Relaxed structures: RuCo2Ni2Al5

Films of RuCo2Ni2Al5 with (010) faces were cut to different thicknesses. Each has the bulk's composition, and bare surfaces. Indices refer to the conventional cell of the ordered crystal (Amm2). The in-plane lattice was held at the bulk's, and all atoms relaxed.

RuCo2Ni2Al5 (Amm2), spin-polarized, relaxed in PBEsol:
{"group": "Amm2", "cell": {"a": 2.941, "b": 4.02, "c": 20.098}, "sites": [["Al", "2b", 0.5, 0, 0.0979], ["Al", "2b", 0.5, 0, 0.3026], ["Al", "2b", 0.5, 0, 0.4981], ["Al", "2b", 0.5, 0, 0.7021], ["Al", "2b", 0.5, 0, 0.8995], ["Co", "2a", 0, 0, 0.4011], ["Co", "2a", 0, 0, 0.8032], ["Ni", "2a", 0, 0, 0.5971], ["Ni", "2a", 0, 0, 0.9991], ["Ru", "2a", 0, 0, 0.1993]]}

The (010) surface of RuCo2Ni2Al5 (Amm2), 4.0 Å film, spin-polarized, relaxed in PBEsol:
20
Lattice="20.0984 0 0 0 2.9408 0 0 0 15.0101" pbc="T T F"
Al 3.862 1.47 6.051
Al 0.009 1.47 6.324
Al 16.164 1.47 6.361
Co 1.976 0 6.461
Ni 18.131 0 6.518
Al 8.071 1.47 6.518
Ru 5.921 0 6.567
Al 12.087 1.47 6.625
Ni 10.066 0 6.698
Co 14.155 0 6.881
Co 4.106 0 8.129
Ni 0.017 0 8.312
Ru 15.97 0 8.443
Al 2.038 1.47 8.385
Ni 8.081 0 8.492
Co 12.025 0 8.549
Al 18.121 1.47 8.492
Al 6.115 1.47 8.649
Al 10.059 1.47 8.686
Al 13.911 1.47 8.959

The (010) surface of RuCo2Ni2Al5 (Amm2), 6.0 Å film, spin-polarized, relaxed in PBEsol:
30
Lattice="20.0984 0 0 0 2.9408 0 0 0 17.0203" pbc="T T F"
Al 0.032 1.47 6.386
Al 3.954 1.47 6.448
Al 8.077 1.47 6.397
Al 16.05 1.47 6.425
Ru 6.022 0 6.495
Al 12.076 1.47 6.461
Co 1.981 0 6.634
Ni 10.053 0 6.637
Co 14.031 0 6.583
Ni 18.152 0 6.597
Ni 0.023 0 8.51
Co 4.011 0 8.51
Ni 8.068 0 8.51
Co 12.019 0 8.51
Ru 16.088 0 8.51
Al 2.046 1.47 8.51
Al 6.017 1.47 8.51
Al 10.062 1.47 8.51
Al 14.012 1.47 8.51
Al 18.126 1.47 8.51
Co 1.981 0 10.387
Ni 10.053 0 10.384
Co 14.031 0 10.438
Ni 18.152 0 10.423
Ru 6.022 0 10.525
Al 0.032 1.47 10.634
Al 3.954 1.47 10.573
Al 8.077 1.47 10.623
Al 12.076 1.47 10.559
Al 16.05 1.47 10.596

The (010) surface of RuCo2Ni2Al5 (Amm2), 8.0 Å film, spin-polarized, relaxed in PBEsol:
40
Lattice="20.0984 0 0 0 2.9408 0 0 0 19.0304" pbc="T T F"
Al 0.031 1.47 6.369
Al 3.945 1.47 6.44
Al 8.083 1.47 6.378
Al 16.039 1.47 6.403
Ru 6.028 0 6.497
Al 12.083 1.47 6.453
Co 1.967 0 6.646
Ni 10.064 0 6.644
Co 14.031 0 6.584
Ni 18.148 0 6.581
Ni 0.006 0 8.537
Co 3.981 0 8.527
Ni 8.09 0 8.523
Co 12.036 0 8.54
Ru 16.094 0 8.509
Al 2.035 1.47 8.525
Al 5.998 1.47 8.483
Al 10.083 1.47 8.518
Al 14.028 1.47 8.516
Al 18.115 1.47 8.495
Co 1.987 0 10.49
Ru 6.045 0 10.521
Ni 10.055 0 10.493
Co 14.03 0 10.504
Ni 18.139 0 10.508
Al 0.034 1.47 10.513
Al 3.979 1.47 10.515
Al 8.066 1.47 10.536
Al 12.084 1.47 10.506
Al 16.047 1.47 10.547
Ni 0.015 0 12.387
Co 3.981 0 12.446
Ni 8.099 0 12.449
Co 12.016 0 12.385
Ru 16.077 0 12.533
Al 2.034 1.47 12.577
Al 5.99 1.47 12.628
Al 13.995 1.47 12.591
Al 10.08 1.47 12.661
Al 18.132 1.47 12.652
